Relaxed structures: Ga3BN3P

In Ga3BN3P, every Ga atom was replaced by Al or In. Each began in the structure of Ga3BN3P, and the atoms and the lattice relaxed within its symmetry.

Ga3BN3P (P3m1), relaxed in optB88-vdW (VASP):
{"group": "P3m1", "cell": {"a": 3.207, "c": 10.644}, "sites": [["B", "1a", 0, 0, 0.5305], ["Ga", "1a", 0, 0, 0.9909], ["Ga", "1b", "1/3", "2/3", 0.2388], ["Ga", "1b", "1/3", "2/3", 0.7445], ["N", "1a", 0, 0, 0.1748], ["N", "1a", 0, 0, 0.6804], ["N", "1b", "1/3", "2/3", 0.9284], ["P", "1b", "1/3", "2/3", 0.4617]]}

Al3BN3P (P3m1), relaxed in optB88-vdW (VASP):
{"group": "P3m1", "cell": {"a": 3.145, "c": 10.343}, "sites": [["Al", "1a", 0, 0, 0.9872], ["Al", "1b", "1/3", "2/3", 0.2289], ["Al", "1b", "1/3", "2/3", 0.7454], ["B", "1a", 0, 0, 0.5346], ["N", "1a", 0, 0, 0.1721], ["N", "1a", 0, 0, 0.6902], ["N", "1b", "1/3", "2/3", 0.9304], ["P", "1b", "1/3", "2/3", 0.4612]]}

In3BN3P (P3m1), relaxed in optB88-vdW (VASP):
{"group": "P3m1", "cell": {"a": 3.468, "c": 11.617}, "sites": [["B", "1a", 0, 0, 0.5325], ["In", "1a", 0, 0, 0.9931], ["In", "1b", "1/3", "2/3", 0.2496], ["In", "1b", "1/3", "2/3", 0.7381], ["N", "1a", 0, 0, 0.178], ["N", "1a", 0, 0, 0.6659], ["N", "1b", "1/3", "2/3", 0.9229], ["P", "1b", "1/3", "2/3", 0.47]]}

Al3BN3P (P3m1), held on the lattice of Ga3BN3P, relaxed in optB88-vdW (VASP):
{"group": "P3m1", "cell": {"a": 3.207, "c": 10.644}, "sites": [["Al", "1a", 0, 0, 0.987], ["Al", "1b", "1/3", "2/3", 0.2285], ["Al", "1b", "1/3", "2/3", 0.7454], ["B", "1a", 0, 0, 0.5358], ["N", "1a", 0, 0, 0.171], ["N", "1a", 0, 0, 0.6897], ["N", "1b", "1/3", "2/3", 0.9296], ["P", "1b", "1/3", "2/3", 0.4631]]}
